Relaxed structures: Zr5Ti3N8

One point defect at a time was put into Zr5Ti3N8: N vacancy (site 2 of 4); Ti vacancy (site 1 of 2); Zr vacancy (site 4 of 4). The perfect cell has 32 atoms. Its lattice was held, and the atoms relaxed.

Zr5Ti3N8 (Cmm2), relaxed in r2SCAN:
{"group": "Cmm2", "cell": {"a": 6.323, "b": 8.945, "c": 6.315}, "sites": [["N", "4d", 0.2446, 0, 0.2455], ["N", "4d", 0.2446, 0, 0.7561], ["N", "4e", 0, 0.2448, 0.9886], ["N", "4e", 0, 0.25, 0.5098], ["Ti", "2a", 0, 0, 0.992], ["Ti", "4c", 0.25, 0.25, 0.7539], ["Zr", "2a", 0, 0, 0.5076], ["Zr", "2b", 0, 0.5, 0.5067], ["Zr", "2b", 0, 0.5, 0.9949], ["Zr", "4c", 0.25, 0.25, 0.2456]]}

Zr5Ti3N8 (Cmm2), relaxed in PBEsol:
{"group": "Cmm2", "cell": {"a": 6.276, "b": 8.883, "c": 6.268}, "sites": [["N", "4d", 0.2441, 0, 0.2449], ["N", "4d", 0.2442, 0, 0.7566], ["N", "4e", 0, 0.2445, 0.9877], ["N", "4e", 0, 0.25, 0.5108], ["Ti", "2a", 0, 0, 0.9933], ["Ti", "4c", 0.25, 0.25, 0.7532], ["Zr", "2a", 0, 0, 0.5067], ["Zr", "2b", 0, 0.5, 0.5059], ["Zr", "2b", 0, 0.5, 0.9955], ["Zr", "4c", 0.25, 0.25, 0.2461]]}

Zr5Ti3N8 (Cmm2), relaxed in r2SCAN+D3(BJ)-ATM:
{"group": "Cmm2", "cell": {"a": 6.309, "b": 8.925, "c": 6.301}, "sites": [["N", "4d", 0.2444, 0, 0.2454], ["N", "4d", 0.2446, 0, 0.7562], ["N", "4e", 0, 0.2448, 0.9884], ["N", "4e", 0, 0.2499, 0.51], ["Ti", "2a", 0, 0, 0.9923], ["Ti", "4c", 0.25, 0.25, 0.7537], ["Zr", "2a", 0, 0, 0.5075], ["Zr", "2b", 0, 0.5, 0.5065], ["Zr", "2b", 0, 0.5, 0.995], ["Zr", "4c", 0.25, 0.25, 0.2457]]}

A neutral N vacancy (site 2 of 4) in Zr5Ti3N8 (Cmm2), 32-atom cell, relaxed in r2SCAN:
31
Lattice="-6.3234 0 0 3.1617 -4.4724 6.3155 -3.1617 4.4724 6.3155" pbc="T T T"
Zr -3.166 0 0.037
N -1.523 0 1.536
Zr -6.323 0 3.122
Zr -3.124 0 3.129
Zr -1.58 -2.243 4.747
Zr -7.903 2.243 4.747
Zr -4.746 -2.223 4.781
N -4.772 0 4.758
N -1.531 0 4.757
Zr -4.746 2.223 4.781
Zr -3.184 0 6.34
N -3.147 -2.279 6.396
N -0.012 -2.178 6.389
Ti -6.299 0 6.355
N -6.336 2.178 6.389
N -3.147 2.279 6.396
Ti 1.579 -2.328 7.87
Ti -1.562 -2.097 7.874
N -4.77 0 7.859
N -1.55 0 7.858
Ti -1.562 2.097 7.874
Ti -4.745 2.328 7.87
N -3.148 -2.234 9.399
N -0.004 -2.224 9.416
Zr -6.305 0 9.433
N -6.327 2.224 9.416
N -3.148 2.234 9.399
Zr -3.178 0 9.461
N -4.797 0 11.11
N -1.564 0 11.094
Ti -0.096 0 12.597

A neutral N vacancy (site 2 of 4) in Zr5Ti3N8 (Cmm2), 32-atom cell, relaxed in PBEsol:
31
Lattice="-6.2762 0 0 3.1381 -4.4413 6.2677 -3.1381 4.4413 6.2677" pbc="T T T"
Zr -3.135 0 0.027
N -1.516 0 1.524
Zr -3.092 0 3.121
Zr -0.004 0 3.106
Zr -4.711 -2.209 4.739
Zr -1.569 -2.229 4.712
N -4.738 0 4.721
N -1.516 0 4.72
Zr -7.845 2.229 4.712
Zr -4.711 2.209 4.739
N -0.012 -2.166 6.348
Ti -6.254 0 6.295
Zr -3.159 0 6.287
N -6.288 2.166 6.348
N -3.122 -2.27 6.353
N -3.122 2.27 6.353
Ti 1.571 -2.303 7.814
Ti -1.553 -2.067 7.816
N -4.74 0 7.796
N -1.536 0 7.796
Ti -1.553 2.067 7.816
Ti -4.705 2.303 7.814
N -3.122 -2.222 9.322
N -0.007 -2.215 9.334
N -6.284 2.215 9.334
N -3.122 2.222 9.322
Zr -6.26 0 9.371
Zr -3.156 0 9.392
N -4.762 0 11.033
N -1.553 0 11.014
Ti -0.098 0 12.495

A neutral N vacancy (site 2 of 4) in Zr5Ti3N8 (Cmm2), 32-atom cell, relaxed in r2SCAN+D3(BJ)-ATM:
31
Lattice="-6.3094 0 0 3.1547 -4.4623 6.3007 -3.1547 4.4623 6.3007" pbc="T T T"
Zr -3.162 0 0.039
N -1.519 0 1.532
Zr -6.306 0 3.113
Zr -3.119 0 3.121
Zr -1.576 -2.238 4.735
N -4.762 0 4.748
N -1.527 0 4.745
Zr -7.886 2.238 4.735
Zr -4.735 -2.219 4.769
Zr -4.735 2.219 4.769
Ti -6.285 0 6.34
Zr -3.176 0 6.324
N -3.14 -2.274 6.382
N -0.013 -2.172 6.375
N -6.322 2.172 6.375
N -3.14 2.274 6.382
N -4.76 0 7.84
N -1.547 0 7.839
Ti 1.575 -2.32 7.852
Ti -1.56 -2.095 7.857
Ti -1.56 2.095 7.857
Ti -4.735 2.32 7.852
N -3.14 -2.229 9.375
N -0.005 -2.219 9.392
Zr -6.292 0 9.412
Zr -3.172 0 9.439
N -6.314 2.219 9.392
N -3.14 2.229 9.375
N -4.787 0 11.085
N -1.561 0 11.069
Ti -0.093 0 12.569

A neutral Ti vacancy (site 1 of 2) in Zr5Ti3N8 (Cmm2), 32-atom cell, relaxed in r2SCAN:
{"group": "Imm2", "cell": {"a": 6.323, "b": 8.945, "c": 12.631}, "sites": [["N", "4c", 0.2392, 0, 0.3789], ["N", "4c", 0.2395, 0.5, 0.3678], ["N", "4c", 0.2415, 0.5, 0.6286], ["N", "4c", 0.2415, 0, 0.6204], ["N", "4d", 0, 0.246, 0.5063], ["N", "4d", 0, 0.25, 0.7452], ["N", "4d", 0, 0.2508, 0.2456], ["N", "4d", 0, 0.251, 0.0066], ["Ti", "2a", 0, 0, 0.5021], ["Ti", "8e", 0.2448, 0.2381, 0.1214], ["Zr", "2a", 0, 0, 0.2424], ["Zr", "2a", 0, 0, 0.7463], ["Zr", "2b", 0, 0.5, 0.0026], ["Zr", "2b", 0, 0.5, 0.2398], ["Zr", "2b", 0, 0.5, 0.5032], ["Zr", "2b", 0, 0.5, 0.7566], ["Zr", "8e", 0.2463, 0.2446, 0.8798]]}

A neutral Ti vacancy (site 1 of 2) in Zr5Ti3N8 (Cmm2), 32-atom cell, relaxed in PBEsol:
{"group": "Imm2", "cell": {"a": 6.276, "b": 8.883, "c": 12.535}, "sites": [["N", "4c", 0.2395, 0, 0.379], ["N", "4c", 0.2407, 0.5, 0.3688], ["N", "4c", 0.2411, 0, 0.6202], ["N", "4c", 0.2427, 0.5, 0.6278], ["N", "4d", 0, 0.2455, 0.5068], ["N", "4d", 0, 0.2497, 0.0068], ["N", "4d", 0, 0.2503, 0.7449], ["N", "4d", 0, 0.2508, 0.245], ["Ti", "2a", 0, 0, 0.5021], ["Ti", "8e", 0.245, 0.2394, 0.1218], ["Zr", "2a", 0, 0, 0.2432], ["Zr", "2a", 0, 0, 0.747], ["Zr", "2b", 0, 0.5, 0.0024], ["Zr", "2b", 0, 0.5, 0.2402], ["Zr", "2b", 0, 0.5, 0.5026], ["Zr", "2b", 0, 0.5, 0.7557], ["Zr", "8e", 0.2468, 0.2451, 0.8793]]}

A neutral Ti vacancy (site 1 of 2) in Zr5Ti3N8 (Cmm2), 32-atom cell, relaxed in r2SCAN+D3(BJ)-ATM:
{"group": "Imm2", "cell": {"a": 6.309, "b": 8.925, "c": 12.601}, "sites": [["N", "4c", 0.239, 0, 0.3789], ["N", "4c", 0.2398, 0.5, 0.368], ["N", "4c", 0.2414, 0, 0.6204], ["N", "4c", 0.2417, 0.5, 0.6284], ["N", "4d", 0, 0.2459, 0.5064], ["N", "4d", 0, 0.25, 0.745], ["N", "4d", 0, 0.2506, 0.0067], ["N", "4d", 0, 0.2508, 0.2456], ["Ti", "2a", 0, 0, 0.5021], ["Ti", "8e", 0.2448, 0.2381, 0.1214], ["Zr", "2a", 0, 0, 0.2424], ["Zr", "2a", 0, 0, 0.7465], ["Zr", "2b", 0, 0.5, 0.0025], ["Zr", "2b", 0, 0.5, 0.2397], ["Zr", "2b", 0, 0.5, 0.5031], ["Zr", "2b", 0, 0.5, 0.7566], ["Zr", "8e", 0.2463, 0.2447, 0.8798]]}

A neutral Zr vacancy (site 4 of 4) in Zr5Ti3N8 (Cmm2), 32-atom cell, relaxed in r2SCAN:
{"group": "Imm2", "cell": {"a": 6.323, "b": 8.945, "c": 12.631}, "sites": [["N", "4c", 0.2326, 0, 0.3849], ["N", "4c", 0.2355, 0, 0.1181], ["N", "4c", 0.2465, 0, 0.6228], ["N", "4c", 0.2481, 0, 0.8762], ["N", "4d", 0, 0.2453, 0.0053], ["N", "4d", 0, 0.2454, 0.5053], ["N", "4d", 0, 0.248, 0.7447], ["N", "4d", 0, 0.2492, 0.2449], ["Ti", "2a", 0, 0, 0.5105], ["Ti", "2a", 0, 0, 0.9934], ["Ti", "8e", 0.2443, 0.2642, 0.625], ["Zr", "2a", 0, 0, 0.2463], ["Zr", "2a", 0, 0, 0.7453], ["Zr", "2b", 0, 0.5, 0.0008], ["Zr", "2b", 0, 0.5, 0.247], ["Zr", "2b", 0, 0.5, 0.5086], ["Zr", "8e", 0.2456, 0.257, 0.8742]]}

A neutral Zr vacancy (site 4 of 4) in Zr5Ti3N8 (Cmm2), 32-atom cell, relaxed in PBEsol:
{"group": "Imm2", "cell": {"a": 6.276, "b": 8.883, "c": 12.535}, "sites": [["N", "4c", 0.2333, 0, 0.3843], ["N", "4c", 0.236, 0, 0.1184], ["N", "4c", 0.2462, 0, 0.6225], ["N", "4c", 0.2475, 0, 0.8767], ["N", "4d", 0, 0.2448, 0.0055], ["N", "4d", 0, 0.245, 0.5059], ["N", "4d", 0, 0.2492, 0.2442], ["N", "4d", 0, 0.2498, 0.7441], ["Ti", "2a", 0, 0, 0.5097], ["Ti", "2a", 0, 0, 0.9942], ["Ti", "8e", 0.2445, 0.2623, 0.6253], ["Zr", "2a", 0, 0, 0.2467], ["Zr", "2a", 0, 0, 0.746], ["Zr", "2b", 0, 0.5, 0.0006], ["Zr", "2b", 0, 0.5, 0.2473], ["Zr", "2b", 0, 0.5, 0.5077], ["Zr", "8e", 0.2462, 0.2562, 0.8742]]}

A neutral Zr vacancy (site 4 of 4) in Zr5Ti3N8 (Cmm2), 32-atom cell, relaxed in r2SCAN+D3(BJ)-ATM:
{"group": "Imm2", "cell": {"a": 6.309, "b": 8.925, "c": 12.601}, "sites": [["N", "4c", 0.2328, 0, 0.3847], ["N", "4c", 0.2357, 0, 0.1183], ["N", "4c", 0.2464, 0, 0.6227], ["N", "4c", 0.2481, 0, 0.8763], ["N", "4d", 0, 0.2452, 0.0054], ["N", "4d", 0, 0.2453, 0.5053], ["N", "4d", 0, 0.2484, 0.7446], ["N", "4d", 0, 0.2492, 0.2448], ["Ti", "2a", 0, 0, 0.5105], ["Ti", "2a", 0, 0, 0.9935], ["Ti", "8e", 0.2444, 0.264, 0.6251], ["Zr", "2a", 0, 0, 0.2463], ["Zr", "2a", 0, 0, 0.7454], ["Zr", "2b", 0, 0.5, 0.0007], ["Zr", "2b", 0, 0.5, 0.247], ["Zr", "2b", 0, 0.5, 0.5086], ["Zr", "8e", 0.2455, 0.2569, 0.8742]]}
